Crystal record: CoRu2P2O10 (P21/c)

The starting structure is that of NiTi2P2O10 (P21/c), with Ni replaced by Co, and Ti replaced by Ru.

Method
VASP relaxed the atoms and the lattice in PBE+U, with PBE PAW potentials (O, P, Co, Ru_pv), a 520 eV cutoff, Gaussian smearing of 0.05 eV, U = 3.32 eV on Co d and 4×3×4 k-points along the computed cell's own vectors. r2SCAN was run once at that geometry, with no U, from the same starting spins. The spins are collinear and spin–orbit coupling is left out, so no moment has an orbital part. An atom's moment is the part within a sphere round it, so the atoms' moments needn't add up to the cell's. In a test, such moments on V to Ni lay typically 0.2 to 0.4 μB from measured ordered moments. In a test, a search of spin orders like the one below ended with antiparallel spins for three in four known antiferromagnets, and with parallel ones for seven in eight ferromagnets.

Computing times, on virtual CPUs of a shared Intel Xeon server
Method | k-points | Work | Runs | Total CPU time
PBE+U (VASP) | 4×3×4 | 1 cell of 30 atoms, relaxed | 9 | 19 h
r2SCAN (VASP) | 4×3×4 | 1 cell of 30 atoms, fixed geometry | 1 | 4 h
A total includes any relaxation, mostly from another method's geometry, and further runs for band edges, spin states, other properties or references, whose cells and meshes can differ.

In a metal, r2SCAN tends to overstate moments. The PBE+U formation energy is against the pure elements, each relaxed by the same method but with no U on Co. It includes the fitted corrections of Wang et al. (2021) that the Materials Project uses: −0.687 eV for each O and −1.638 eV for each Co. In a test on known compounds, such values lay typically 0.05 eV per atom from measured enthalpies, and over 0.18 in one case of ten. It doesn't show whether the crystal is stable against other compounds.

Results
Property | Method and value
Net spin moment of the 30-atom cell | PBE+U gives 0.00 μB, r2SCAN gives 0.00 μB
Formation energy | PBE+U gives −1.963 eV/atom
Volume | PBE+U gives 11.77 Å³ per atom

In PBE+U the state given has antiparallel spins that cancel, and no gap or one of under 0.1 eV. Its spins started with sizes of 4 μB on Co. The crystal was first relaxed from a start with parallel spins, and one other pattern of signs was then tried at that geometry. That lay 42 meV per atom of Co below the first state, so it was relaxed in its turn and is the one given. The first had parallel spins, with a net moment of 6.00 μB for this cell. An order that wasn't tried may lie lower. The relaxation kept the symmetry of the atoms and their starting spins. Any distortions of under 0.02 Å were then averaged out. r2SCAN reached another spin state than PBE+U did.

Structure
The crystal is monoclinic (P21/c). Its 30-atom cell in fractional coordinates:
a, b, c = 7.438, 7.538, 7.22 Å; α, β, γ = 90°, 119.29°, 90°
O 0.2602 0.1796 0.4908
O 0.7398 0.6796 0.0092
O 0.7398 0.8204 0.5092
O 0.2602 0.3204 0.9908
O 0.7207 0.4931 0.3129
O 0.2793 0.9931 0.1871
O 0.2793 0.5069 0.6871
O 0.7207 0.0069 0.8129
O 0.5608 0.2461 0.4143
O 0.4392 0.7461 0.0857
O 0.4392 0.7539 0.5857
O 0.5608 0.2539 0.9143
O 0.7789 0.4838 0.6923
O 0.2211 0.9838 0.8077
O 0.2211 0.5162 0.3077
O 0.7789 0.0162 0.1923
O 0.932 0.24 0.5719
O 0.068 0.74 0.9281
O 0.068 0.76 0.4281
O 0.932 0.26 0.0719
P 0.7534 0.3721 0.5041
P 0.2466 0.8721 0.9959
P 0.2466 0.6279 0.4959
P 0.7534 0.1279 0.0041
Co 0.5 0.5 0
Co 0.5 0 0.5
Ru 0.2384 0.2372 0.7329
Ru 0.7616 0.7372 0.7671
Ru 0.7616 0.7628 0.2671
Ru 0.2384 0.2628 0.2329

Spin moments in μB, in the same order of atoms:
PBE+U: 0.00 0.00 0.00 0.00 0.03 −0.03 0.03 −0.03 −0.03 0.03 −0.03 0.03 −0.01 0.01 −0.01 0.01 0.02 −0.02 0.02 −0.02 0.00 0.00 0.00 0.00 2.72 −2.72 0.77 −0.77 0.77 −0.77
r2SCAN: −0.02 0.02 −0.02 0.02 0.04 −0.04 0.04 −0.04 −0.04 0.04 −0.04 0.04 0.00 0.00 0.00 0.00 0.00 0.00 0.00 0.00 0.00 0.00 0.00 0.00 2.69 −2.69 0.01 −0.01 0.01 −0.01